Relaxed structures: Ag2CdGeTe2Se2

Biaxial strain was applied to Ag2CdGeTe2Se2 in the (100) plane. Positive strain is tensile. Indices refer to the conventional cell of the ordered crystal (C2). The atoms and the rest of the lattice relaxed, so that the only stress is the imposed one.

Ag2CdGeTe2Se2 (C2), relaxed in LDA (SIESTA):
{"group": "C2", "cell": {"a": 13.481, "b": 6.061, "c": 6.079, "beta": 115.45}, "sites": [["Ag", "4c", 0.2456, 0.4695, 0.2815], ["Cd", "2a", 0, 0.0165, 0], ["Ge", "2b", 0, 0.5288, 0.5], ["Se", "4c", 0.1164, 0.74, 0.3647], ["Te", "4c", 0.1337, 0.2678, 0.8465]]}

Ag2CdGeTe2Se2 (C2), -1.5% biaxial strain in the (100) plane, relaxed in r2SCAN (our DFT code):
{"group": "C2", "cell": {"a": 13.962, "b": 6.042, "c": 6.015, "beta": 114.39}, "sites": [["Ag", "4c", 0.2493, 0.4844, 0.2837], ["Cd", "2a", 0, 0.999, 0], ["Ge", "2b", 0, 0.5213, 0.5], ["Se", "4c", 0.1139, 0.7338, 0.3754], ["Te", "4c", 0.1282, 0.2717, 0.8508]]}

Ag2CdGeTe2Se2 (C2), -1.5% biaxial strain in the (100) plane, relaxed in PBEsol (our DFT code):
{"group": "C2", "cell": {"a": 13.718, "b": 6.004, "c": 5.996, "beta": 114.82}, "sites": [["Ag", "4c", 0.2491, 0.483, 0.2817], ["Cd", "2a", 0, 0.0002, 0], ["Ge", "2b", 0, 0.5231, 0.5], ["Se", "4c", 0.1171, 0.7359, 0.3749], ["Te", "4c", 0.1304, 0.2695, 0.8534]]}

Ag2CdGeTe2Se2 (C2), -1.5% biaxial strain in the (100) plane, relaxed in HSE06 (our DFT code):
{"group": "C2", "cell": {"a": 14.039, "b": 6.043, "c": 6.025, "beta": 114.43}, "sites": [["Ag", "4c", 0.2494, 0.4912, 0.2806], ["Cd", "2a", 0, 0.9915, 0], ["Ge", "2b", 0, 0.5179, 0.5], ["Se", "4c", 0.1136, 0.7327, 0.3805], ["Te", "4c", 0.1257, 0.2714, 0.8523]]}

Ag2CdGeTe2Se2 (C2), -1.5% biaxial strain in the (100) plane, relaxed in LDA (SIESTA):
{"group": "C2", "cell": {"a": 13.67, "b": 5.972, "c": 5.988, "beta": 114.6}, "sites": [["Ag", "4c", 0.2451, 0.4667, 0.2837], ["Cd", "2a", 0, 0.0198, 0], ["Ge", "2b", 0, 0.5296, 0.5], ["Se", "4c", 0.1157, 0.7411, 0.3622], ["Te", "4c", 0.1333, 0.2675, 0.8443]]}

Ag2CdGeTe2Se2 (C2), -0.75% biaxial strain in the (100) plane, relaxed in r2SCAN (our DFT code):
{"group": "C2", "cell": {"a": 13.866, "b": 6.088, "c": 6.061, "beta": 114.78}, "sites": [["Ag", "4c", 0.2492, 0.4845, 0.2824], ["Cd", "2a", 0, 0.9984, 0], ["Ge", "2b", 0, 0.5216, 0.5], ["Se", "4c", 0.1143, 0.7335, 0.3762], ["Te", "4c", 0.1284, 0.2719, 0.8508]]}

Ag2CdGeTe2Se2 (C2), -0.75% biaxial strain in the (100) plane, relaxed in PBEsol (our DFT code):
{"group": "C2", "cell": {"a": 13.616, "b": 6.05, "c": 6.042, "beta": 115.21}, "sites": [["Ag", "4c", 0.2491, 0.4832, 0.2806], ["Cd", "2a", 0, 0.9995, 0], ["Ge", "2b", 0, 0.5234, 0.5], ["Se", "4c", 0.1176, 0.7356, 0.3757], ["Te", "4c", 0.1306, 0.2697, 0.8535]]}

Ag2CdGeTe2Se2 (C2), -0.75% biaxial strain in the (100) plane, relaxed in HSE06 (our DFT code):
{"group": "C2", "cell": {"a": 13.948, "b": 6.089, "c": 6.07, "beta": 114.79}, "sites": [["Ag", "4c", 0.2496, 0.4917, 0.2794], ["Cd", "2a", 0, 0.9906, 0], ["Ge", "2b", 0, 0.5181, 0.5], ["Se", "4c", 0.114, 0.7322, 0.3812], ["Te", "4c", 0.1259, 0.2717, 0.8525]]}

Ag2CdGeTe2Se2 (C2), -0.75% biaxial strain in the (100) plane, relaxed in LDA (SIESTA):
{"group": "C2", "cell": {"a": 13.578, "b": 6.017, "c": 6.033, "beta": 115.03}, "sites": [["Ag", "4c", 0.2454, 0.4685, 0.2827], ["Cd", "2a", 0, 0.0178, 0], ["Ge", "2b", 0, 0.529, 0.5], ["Se", "4c", 0.116, 0.7405, 0.3637], ["Te", "4c", 0.1335, 0.2676, 0.8456]]}

Ag2CdGeTe2Se2 (C2), +0.75% biaxial strain in the (100) plane, relaxed in r2SCAN (our DFT code):
{"group": "C2", "cell": {"a": 13.669, "b": 6.18, "c": 6.152, "beta": 115.59}, "sites": [["Ag", "4c", 0.2492, 0.4848, 0.2802], ["Cd", "2a", 0, 0.9975, 0], ["Ge", "2b", 0, 0.522, 0.5], ["Se", "4c", 0.1151, 0.733, 0.3778], ["Te", "4c", 0.1288, 0.2724, 0.851]]}

Ag2CdGeTe2Se2 (C2), +0.75% biaxial strain in the (100) plane, relaxed in PBEsol (our DFT code):
{"group": "C2", "cell": {"a": 13.416, "b": 6.141, "c": 6.133, "beta": 116.04}, "sites": [["Ag", "4c", 0.2492, 0.4838, 0.2788], ["Cd", "2a", 0, 0.9983, 0], ["Ge", "2b", 0, 0.5235, 0.5], ["Se", "4c", 0.1183, 0.7352, 0.3772], ["Te", "4c", 0.1312, 0.2701, 0.8541]]}

Ag2CdGeTe2Se2 (C2), +0.75% biaxial strain in the (100) plane, relaxed in HSE06 (our DFT code):
{"group": "C2", "cell": {"a": 13.758, "b": 6.181, "c": 6.162, "beta": 115.56}, "sites": [["Ag", "4c", 0.2496, 0.4915, 0.2778], ["Cd", "2a", 0, 0.9903, 0], ["Ge", "2b", 0, 0.5186, 0.5], ["Se", "4c", 0.1146, 0.7317, 0.3824], ["Te", "4c", 0.1263, 0.2724, 0.8523]]}

Ag2CdGeTe2Se2 (C2), +0.75% biaxial strain in the (100) plane, relaxed in LDA (SIESTA):
{"group": "C2", "cell": {"a": 13.386, "b": 6.108, "c": 6.124, "beta": 115.9}, "sites": [["Ag", "4c", 0.2462, 0.4716, 0.2808], ["Cd", "2a", 0, 0.0142, 0], ["Ge", "2b", 0, 0.528, 0.5], ["Se", "4c", 0.1168, 0.7393, 0.3663], ["Te", "4c", 0.1339, 0.2681, 0.8482]]}

Ag2CdGeTe2Se2 (C2), +1.5% biaxial strain in the (100) plane, relaxed in r2SCAN (our DFT code):
{"group": "C2", "cell": {"a": 13.569, "b": 6.226, "c": 6.198, "beta": 116.0}, "sites": [["Ag", "4c", 0.2493, 0.4849, 0.2793], ["Cd", "2a", 0, 0.9971, 0], ["Ge", "2b", 0, 0.5223, 0.5], ["Se", "4c", 0.1154, 0.7328, 0.3784], ["Te", "4c", 0.1291, 0.2726, 0.8511]]}

Ag2CdGeTe2Se2 (C2), +1.5% biaxial strain in the (100) plane, relaxed in PBEsol (our DFT code):
{"group": "C2", "cell": {"a": 13.314, "b": 6.187, "c": 6.179, "beta": 116.47}, "sites": [["Ag", "4c", 0.2492, 0.4839, 0.278], ["Cd", "2a", 0, 0.9979, 0], ["Ge", "2b", 0, 0.5237, 0.5], ["Se", "4c", 0.1187, 0.7349, 0.3779], ["Te", "4c", 0.1315, 0.2703, 0.8543]]}

Ag2CdGeTe2Se2 (C2), +1.5% biaxial strain in the (100) plane, relaxed in HSE06 (our DFT code):
{"group": "C2", "cell": {"a": 13.663, "b": 6.227, "c": 6.208, "beta": 115.95}, "sites": [["Ag", "4c", 0.2496, 0.4915, 0.277], ["Cd", "2a", 0, 0.9899, 0], ["Ge", "2b", 0, 0.5188, 0.5], ["Se", "4c", 0.115, 0.7314, 0.3831], ["Te", "4c", 0.1266, 0.2727, 0.8523]]}

Ag2CdGeTe2Se2 (C2), +1.5% biaxial strain in the (100) plane, relaxed in LDA (SIESTA):
{"group": "C2", "cell": {"a": 13.293, "b": 6.154, "c": 6.17, "beta": 116.35}, "sites": [["Ag", "4c", 0.2468, 0.4735, 0.2802], ["Cd", "2a", 0, 0.0119, 0], ["Ge", "2b", 0, 0.5273, 0.5], ["Se", "4c", 0.1172, 0.7385, 0.3678], ["Te", "4c", 0.134, 0.2684, 0.8498]]}

Ag2CdGeTe2Se2 (C2), +1.5% biaxial strain in the (100) plane, other dimensions held, relaxed in r2SCAN (our DFT code):
{"group": "C2", "cell": {"a": 13.805, "b": 6.226, "c": 6.198, "beta": 115.5}, "sites": [["Ag", "4c", 0.2494, 0.4886, 0.2777], ["Cd", "2a", 0, 0.9923, 0], ["Ge", "2b", 0, 0.5207, 0.5], ["Se", "4c", 0.1153, 0.7324, 0.3813], ["Te", "4c", 0.1275, 0.2724, 0.8519]]}

Ag2CdGeTe2Se2 (C2), +1.5% biaxial strain in the (100) plane, other dimensions held, relaxed in PBEsol (our DFT code):
{"group": "C2", "cell": {"a": 13.557, "b": 6.187, "c": 6.179, "beta": 115.96}, "sites": [["Ag", "4c", 0.2495, 0.4884, 0.2765], ["Cd", "2a", 0, 0.9923, 0], ["Ge", "2b", 0, 0.5216, 0.5], ["Se", "4c", 0.1189, 0.7346, 0.3816], ["Te", "4c", 0.1299, 0.2701, 0.856]]}

Ag2CdGeTe2Se2 (C2), +1.5% biaxial strain in the (100) plane, other dimensions held, relaxed in HSE06 (our DFT code):
{"group": "C2", "cell": {"a": 13.893, "b": 6.227, "c": 6.208, "beta": 115.5}, "sites": [["Ag", "4c", 0.2496, 0.4938, 0.2755], ["Cd", "2a", 0, 0.9874, 0], ["Ge", "2b", 0, 0.5179, 0.5], ["Se", "4c", 0.1145, 0.731, 0.3842], ["Te", "4c", 0.1253, 0.2725, 0.8524]]}

Ag2CdGeTe2Se2 (C2), +1.5% biaxial strain in the (100) plane, other dimensions held, relaxed in LDA (SIESTA):
{"group": "C2", "cell": {"a": 13.518, "b": 6.154, "c": 6.17, "beta": 115.79}, "sites": [["Ag", "4c", 0.2485, 0.4823, 0.2792], ["Cd", "2a", 0, 0.0003, 0], ["Ge", "2b", 0, 0.5226, 0.5], ["Se", "4c", 0.1183, 0.7377, 0.3747], ["Te", "4c", 0.1316, 0.2686, 0.8548]]}
